Relaxed structures: Cd2Zn3S2Se3

In Cd2Zn3S2Se3, every Cd atom was replaced by Be, Mg, Hg or Pb. Each began in the structure of Cd2Zn3S2Se3, and the atoms and the lattice relaxed within its symmetry.

Cd2Zn3S2Se3 (R3m), relaxed in r2SCAN (our DFT code):
{"group": "R3m", "cell": {"a": 4.05, "c": 50.147}, "sites": [["Cd", "3a", 0, 0, 0.6015], ["Cd", "3a", 0, 0, 0.8012], ["S", "3a", 0, 0, 0.2494], ["S", "3a", 0, 0, 0.6521], ["Se", "3a", 0, 0, 0.0477], ["Se", "3a", 0, 0, 0.4455], ["Se", "3a", 0, 0, 0.8538], ["Zn", "3a", 0, 0, 0.2031], ["Zn", "3a", 0, 0, 0.3968], ["Zn", "3a", 0, 0, 0.9988]]}

Cd2Zn3S2Se3 (R3m), relaxed in SOGGA (VASP):
{"group": "R3m", "cell": {"a": 4.01, "c": 49.65}, "sites": [["Cd", "3a", 0, 0, 0.6016], ["Cd", "3a", 0, 0, 0.8014], ["S", "3a", 0, 0, 0.2496], ["S", "3a", 0, 0, 0.6522], ["Se", "3a", 0, 0, 0.0476], ["Se", "3a", 0, 0, 0.4455], ["Se", "3a", 0, 0, 0.8538], ["Zn", "3a", 0, 0, 0.2032], ["Zn", "3a", 0, 0, 0.3967], ["Zn", "3a", 0, 0, 0.9985]]}

Cd2Zn3S2Se3 (R3m), relaxed in r2SCAN+rVV10 (our DFT code):
{"group": "R3m", "cell": {"a": 4.029, "c": 49.952}, "sites": [["Cd", "3a", 0, 0, 0.1987], ["Cd", "3a", 0, 0, 0.3985], ["S", "3a", 0, 0, 0.3478], ["S", "3a", 0, 0, 0.7506], ["Se", "3a", 0, 0, 0.1462], ["Se", "3a", 0, 0, 0.5546], ["Se", "3a", 0, 0, 0.9523], ["Zn", "3a", 0, 0, 0.0012], ["Zn", "3a", 0, 0, 0.6032], ["Zn", "3a", 0, 0, 0.7969]]}

Cd2Zn3S2Se3 (R3m), relaxed in r2SCAN50 (our DFT code):
{"group": "R3m", "cell": {"a": 4.04, "c": 49.936}, "sites": [["Cd", "3a", 0, 0, 0.6013], ["Cd", "3a", 0, 0, 0.8011], ["S", "3a", 0, 0, 0.2496], ["S", "3a", 0, 0, 0.6519], ["Se", "3a", 0, 0, 0.0478], ["Se", "3a", 0, 0, 0.4459], ["Se", "3a", 0, 0, 0.8535], ["Zn", "3a", 0, 0, 0.203], ["Zn", "3a", 0, 0, 0.3971], ["Zn", "3a", 0, 0, 0.9988]]}

Cd2Zn3S2Se3 (R3m), relaxed in LDA (SIESTA):
{"group": "R3m", "cell": {"a": 4.01, "c": 49.624}, "sites": [["Cd", "3a", 0, 0, 0.1986], ["Cd", "3a", 0, 0, 0.3986], ["S", "3a", 0, 0, 0.3481], ["S", "3a", 0, 0, 0.7501], ["Se", "3a", 0, 0, 0.1462], ["Se", "3a", 0, 0, 0.5542], ["Se", "3a", 0, 0, 0.9525], ["Zn", "3a", 0, 0, 0.0018], ["Zn", "3a", 0, 0, 0.6032], ["Zn", "3a", 0, 0, 0.7966]]}

Be2Zn3S2Se3 (R3m), relaxed in PBEsol (our DFT code):
{"group": "R3m", "cell": {"a": 3.764, "c": 46.333}, "sites": [["Be", "3a", 0, 0, 0.1982], ["Be", "3a", 0, 0, 0.4004], ["S", "3a", 0, 0, 0.3555], ["S", "3a", 0, 0, 0.7465], ["Se", "3a", 0, 0, 0.1505], ["Se", "3a", 0, 0, 0.5463], ["Se", "3a", 0, 0, 0.9528], ["Zn", "3a", 0, 0, 0.0051], ["Zn", "3a", 0, 0, 0.5985], ["Zn", "3a", 0, 0, 0.7962]]}

Be2Zn3S2Se3 (R3m), relaxed in SOGGA (VASP):
{"group": "R3m", "cell": {"a": 3.753, "c": 46.234}, "sites": [["Be", "3a", 0, 0, 0.5995], ["Be", "3a", 0, 0, 0.8018], ["S", "3a", 0, 0, 0.2536], ["S", "3a", 0, 0, 0.6445], ["Se", "3a", 0, 0, 0.0471], ["Se", "3a", 0, 0, 0.4537], ["Se", "3a", 0, 0, 0.8495], ["Zn", "3a", 0, 0, 0.2039], ["Zn", "3a", 0, 0, 0.4015], ["Zn", "3a", 0, 0, 0.9948]]}

Be2Zn3S2Se3 (R3m), relaxed in r2SCAN+rVV10 (our DFT code):
{"group": "R3m", "cell": {"a": 3.773, "c": 46.465}, "sites": [["Be", "3a", 0, 0, 0.5998], ["Be", "3a", 0, 0, 0.8019], ["S", "3a", 0, 0, 0.2534], ["S", "3a", 0, 0, 0.6446], ["Se", "3a", 0, 0, 0.0472], ["Se", "3a", 0, 0, 0.4536], ["Se", "3a", 0, 0, 0.8495], ["Zn", "3a", 0, 0, 0.2037], ["Zn", "3a", 0, 0, 0.4014], ["Zn", "3a", 0, 0, 0.995]]}

Be2Zn3S2Se3 (R3m), relaxed in r2SCAN50 (our DFT code):
{"group": "R3m", "cell": {"a": 3.776, "c": 46.559}, "sites": [["Be", "3a", 0, 0, 0.198], ["Be", "3a", 0, 0, 0.4002], ["S", "3a", 0, 0, 0.3556], ["S", "3a", 0, 0, 0.7466], ["Se", "3a", 0, 0, 0.1506], ["Se", "3a", 0, 0, 0.5463], ["Se", "3a", 0, 0, 0.9528], ["Zn", "3a", 0, 0, 0.005], ["Zn", "3a", 0, 0, 0.5985], ["Zn", "3a", 0, 0, 0.7965]]}

Mg2Zn3S2Se3 (R3m), relaxed in PBEsol (our DFT code):
{"group": "R3m", "cell": {"a": 3.983, "c": 49.026}, "sites": [["Mg", "3a", 0, 0, 0.1993], ["Mg", "3a", 0, 0, 0.3994], ["S", "3a", 0, 0, 0.3493], ["S", "3a", 0, 0, 0.749], ["Se", "3a", 0, 0, 0.1467], ["Se", "3a", 0, 0, 0.5529], ["Se", "3a", 0, 0, 0.9524], ["Zn", "3a", 0, 0, 0.0022], ["Zn", "3a", 0, 0, 0.6025], ["Zn", "3a", 0, 0, 0.7963]]}

Mg2Zn3S2Se3 (R3m), relaxed in SOGGA (VASP):
{"group": "R3m", "cell": {"a": 3.972, "c": 48.915}, "sites": [["Mg", "3a", 0, 0, 0.6007], ["Mg", "3a", 0, 0, 0.8008], ["S", "3a", 0, 0, 0.251], ["S", "3a", 0, 0, 0.6507], ["Se", "3a", 0, 0, 0.0475], ["Se", "3a", 0, 0, 0.447], ["Se", "3a", 0, 0, 0.8533], ["Zn", "3a", 0, 0, 0.2038], ["Zn", "3a", 0, 0, 0.3974], ["Zn", "3a", 0, 0, 0.9977]]}

Mg2Zn3S2Se3 (R3m), relaxed in r2SCAN+rVV10 (our DFT code):
{"group": "R3m", "cell": {"a": 3.987, "c": 49.011}, "sites": [["Mg", "3a", 0, 0, 0.6005], ["Mg", "3a", 0, 0, 0.8007], ["S", "3a", 0, 0, 0.2511], ["S", "3a", 0, 0, 0.6505], ["Se", "3a", 0, 0, 0.0477], ["Se", "3a", 0, 0, 0.4474], ["Se", "3a", 0, 0, 0.8531], ["Zn", "3a", 0, 0, 0.2036], ["Zn", "3a", 0, 0, 0.3976], ["Zn", "3a", 0, 0, 0.9979]]}

Mg2Zn3S2Se3 (R3m), relaxed in r2SCAN50 (our DFT code):
{"group": "R3m", "cell": {"a": 3.991, "c": 49.053}, "sites": [["Mg", "3a", 0, 0, 0.1993], ["Mg", "3a", 0, 0, 0.3996], ["S", "3a", 0, 0, 0.3498], ["S", "3a", 0, 0, 0.7489], ["Se", "3a", 0, 0, 0.1471], ["Se", "3a", 0, 0, 0.5522], ["Se", "3a", 0, 0, 0.9522], ["Zn", "3a", 0, 0, 0.0022], ["Zn", "3a", 0, 0, 0.6022], ["Zn", "3a", 0, 0, 0.7965]]}

Hg2Zn3S2Se3 (R3m), relaxed in r2SCAN (our DFT code):
{"group": "R3m", "cell": {"a": 4.058, "c": 50.37}, "sites": [["Hg", "3a", 0, 0, 0.602], ["Hg", "3a", 0, 0, 0.8019], ["S", "3a", 0, 0, 0.2489], ["S", "3a", 0, 0, 0.6525], ["Se", "3a", 0, 0, 0.0475], ["Se", "3a", 0, 0, 0.4449], ["Se", "3a", 0, 0, 0.8539], ["Zn", "3a", 0, 0, 0.2029], ["Zn", "3a", 0, 0, 0.3966], ["Zn", "3a", 0, 0, 0.9989]]}

Hg2Zn3S2Se3 (R3m), relaxed in PBEsol (our DFT code):
{"group": "R3m", "cell": {"a": 4.035, "c": 49.954}, "sites": [["Hg", "3a", 0, 0, 0.6019], ["Hg", "3a", 0, 0, 0.8018], ["S", "3a", 0, 0, 0.2491], ["S", "3a", 0, 0, 0.6524], ["Se", "3a", 0, 0, 0.0475], ["Se", "3a", 0, 0, 0.4451], ["Se", "3a", 0, 0, 0.854], ["Zn", "3a", 0, 0, 0.203], ["Zn", "3a", 0, 0, 0.3966], ["Zn", "3a", 0, 0, 0.9986]]}

Hg2Zn3S2Se3 (R3m), relaxed in SOGGA (VASP):
{"group": "R3m", "cell": {"a": 4.023, "c": 49.822}, "sites": [["Hg", "3a", 0, 0, 0.602], ["Hg", "3a", 0, 0, 0.8019], ["S", "3a", 0, 0, 0.2491], ["S", "3a", 0, 0, 0.6525], ["Se", "3a", 0, 0, 0.0475], ["Se", "3a", 0, 0, 0.445], ["Se", "3a", 0, 0, 0.854], ["Zn", "3a", 0, 0, 0.203], ["Zn", "3a", 0, 0, 0.3965], ["Zn", "3a", 0, 0, 0.9985]]}

Hg2Zn3S2Se3 (R3m), relaxed in r2SCAN+rVV10 (our DFT code):
{"group": "R3m", "cell": {"a": 4.035, "c": 50.176}, "sites": [["Hg", "3a", 0, 0, 0.6021], ["Hg", "3a", 0, 0, 0.802], ["S", "3a", 0, 0, 0.2489], ["S", "3a", 0, 0, 0.6525], ["Se", "3a", 0, 0, 0.0475], ["Se", "3a", 0, 0, 0.4448], ["Se", "3a", 0, 0, 0.854], ["Zn", "3a", 0, 0, 0.2029], ["Zn", "3a", 0, 0, 0.3966], ["Zn", "3a", 0, 0, 0.9988]]}

Hg2Zn3S2Se3 (R3m), relaxed in r2SCAN50 (our DFT code):
{"group": "R3m", "cell": {"a": 4.045, "c": 49.934}, "sites": [["Hg", "3a", 0, 0, 0.6015], ["Hg", "3a", 0, 0, 0.8016], ["S", "3a", 0, 0, 0.2493], ["S", "3a", 0, 0, 0.652], ["Se", "3a", 0, 0, 0.0477], ["Se", "3a", 0, 0, 0.4458], ["Se", "3a", 0, 0, 0.8536], ["Zn", "3a", 0, 0, 0.2027], ["Zn", "3a", 0, 0, 0.397], ["Zn", "3a", 0, 0, 0.9987]]}

Pb2Zn3S2Se3 (R3m), unstable to distortion according to a learned potential, relaxed in PBEsol (our DFT code):
{"group": "R3m", "cell": {"a": 3.989, "c": 57.083}, "sites": [["Pb", "3a", 0, 0, 0.604], ["Pb", "3a", 0, 0, 0.7992], ["S", "3a", 0, 0, 0.2452], ["S", "3a", 0, 0, 0.6597], ["Se", "3a", 0, 0, 0.0476], ["Se", "3a", 0, 0, 0.4376], ["Se", "3a", 0, 0, 0.8567], ["Zn", "3a", 0, 0, 0.0033], ["Zn", "3a", 0, 0, 0.2034], ["Zn", "3a", 0, 0, 0.3934]]}

Pb2Zn3S2Se3 (R3m), unstable to distortion according to a learned potential, relaxed in SOGGA (VASP):
{"group": "R3m", "cell": {"a": 3.972, "c": 56.918}, "sites": [["Pb", "3a", 0, 0, 0.6041], ["Pb", "3a", 0, 0, 0.7994], ["S", "3a", 0, 0, 0.2452], ["S", "3a", 0, 0, 0.6597], ["Se", "3a", 0, 0, 0.0475], ["Se", "3a", 0, 0, 0.4375], ["Se", "3a", 0, 0, 0.8566], ["Zn", "3a", 0, 0, 0.0032], ["Zn", "3a", 0, 0, 0.2034], ["Zn", "3a", 0, 0, 0.3934]]}

Pb2Zn3S2Se3 (R3m), unstable to distortion according to a learned potential, relaxed in r2SCAN+rVV10 (our DFT code):
{"group": "R3m", "cell": {"a": 3.989, "c": 57.446}, "sites": [["Pb", "3a", 0, 0, 0.2009], ["Pb", "3a", 0, 0, 0.3961], ["S", "3a", 0, 0, 0.3401], ["S", "3a", 0, 0, 0.7549], ["Se", "3a", 0, 0, 0.1433], ["Se", "3a", 0, 0, 0.5625], ["Se", "3a", 0, 0, 0.9523], ["Zn", "3a", 0, 0, 0.6067], ["Zn", "3a", 0, 0, 0.7967], ["Zn", "3a", 0, 0, 0.9966]]}

Pb2Zn3S2Se3 (R3m), unstable to distortion according to a learned potential, relaxed in r2SCAN50 (our DFT code):
{"group": "R3m", "cell": {"a": 3.995, "c": 58.263}, "sites": [["Pb", "3a", 0, 0, 0.2019], ["Pb", "3a", 0, 0, 0.3969], ["S", "3a", 0, 0, 0.3394], ["S", "3a", 0, 0, 0.7545], ["Se", "3a", 0, 0, 0.1428], ["Se", "3a", 0, 0, 0.5622], ["Se", "3a", 0, 0, 0.9518], ["Zn", "3a", 0, 0, 0.6071], ["Zn", "3a", 0, 0, 0.797], ["Zn", "3a", 0, 0, 0.9964]]}

Pb2Zn3S2Se3 (R3m), unstable to distortion according to a learned potential, relaxed in LDA (SIESTA):
{"group": "R3m", "cell": {"a": 3.99, "c": 56.676}, "sites": [["Pb", "3a", 0, 0, 0.2001], ["Pb", "3a", 0, 0, 0.3955], ["S", "3a", 0, 0, 0.3409], ["S", "3a", 0, 0, 0.7546], ["Se", "3a", 0, 0, 0.1438], ["Se", "3a", 0, 0, 0.5622], ["Se", "3a", 0, 0, 0.9528], ["Zn", "3a", 0, 0, 0.6067], ["Zn", "3a", 0, 0, 0.7964], ["Zn", "3a", 0, 0, 0.997]]}

Hg2Zn3S2Se3 (R3m), held on the lattice of Cd2Zn3S2Se3, relaxed in r2SCAN (our DFT code):
{"group": "R3m", "cell": {"a": 4.05, "c": 50.146}, "sites": [["Hg", "3a", 0, 0, 0.1981], ["Hg", "3a", 0, 0, 0.398], ["S", "3a", 0, 0, 0.3474], ["S", "3a", 0, 0, 0.7511], ["Se", "3a", 0, 0, 0.146], ["Se", "3a", 0, 0, 0.5551], ["Se", "3a", 0, 0, 0.9525], ["Zn", "3a", 0, 0, 0.0012], ["Zn", "3a", 0, 0, 0.6035], ["Zn", "3a", 0, 0, 0.7971]]}

Hg2Zn3S2Se3 (R3m), held on the lattice of Cd2Zn3S2Se3, relaxed in PBEsol (our DFT code):
{"group": "R3m", "cell": {"a": 4.022, "c": 49.759}, "sites": [["Hg", "3a", 0, 0, 0.6019], ["Hg", "3a", 0, 0, 0.8019], ["S", "3a", 0, 0, 0.2491], ["S", "3a", 0, 0, 0.6525], ["Se", "3a", 0, 0, 0.0475], ["Se", "3a", 0, 0, 0.445], ["Se", "3a", 0, 0, 0.854], ["Zn", "3a", 0, 0, 0.2029], ["Zn", "3a", 0, 0, 0.3965], ["Zn", "3a", 0, 0, 0.9986]]}

Hg2Zn3S2Se3 (R3m), held on the lattice of Cd2Zn3S2Se3, relaxed in SOGGA (VASP):
{"group": "R3m", "cell": {"a": 4.01, "c": 49.648}, "sites": [["Hg", "3a", 0, 0, 0.602], ["Hg", "3a", 0, 0, 0.8019], ["S", "3a", 0, 0, 0.2491], ["S", "3a", 0, 0, 0.6526], ["Se", "3a", 0, 0, 0.0475], ["Se", "3a", 0, 0, 0.445], ["Se", "3a", 0, 0, 0.854], ["Zn", "3a", 0, 0, 0.203], ["Zn", "3a", 0, 0, 0.3964], ["Zn", "3a", 0, 0, 0.9985]]}

Hg2Zn3S2Se3 (R3m), held on the lattice of Cd2Zn3S2Se3, relaxed in r2SCAN+rVV10 (our DFT code):
{"group": "R3m", "cell": {"a": 4.029, "c": 49.952}, "sites": [["Hg", "3a", 0, 0, 0.6021], ["Hg", "3a", 0, 0, 0.802], ["S", "3a", 0, 0, 0.2489], ["S", "3a", 0, 0, 0.6526], ["Se", "3a", 0, 0, 0.0475], ["Se", "3a", 0, 0, 0.4449], ["Se", "3a", 0, 0, 0.854], ["Zn", "3a", 0, 0, 0.2028], ["Zn", "3a", 0, 0, 0.3965], ["Zn", "3a", 0, 0, 0.9987]]}

Hg2Zn3S2Se3 (R3m), held on the lattice of Cd2Zn3S2Se3, relaxed in r2SCAN50 (our DFT code):
{"group": "R3m", "cell": {"a": 4.04, "c": 49.936}, "sites": [["Hg", "3a", 0, 0, 0.6016], ["Hg", "3a", 0, 0, 0.8016], ["S", "3a", 0, 0, 0.2493], ["S", "3a", 0, 0, 0.652], ["Se", "3a", 0, 0, 0.0477], ["Se", "3a", 0, 0, 0.4458], ["Se", "3a", 0, 0, 0.8536], ["Zn", "3a", 0, 0, 0.2027], ["Zn", "3a", 0, 0, 0.397], ["Zn", "3a", 0, 0, 0.9987]]}
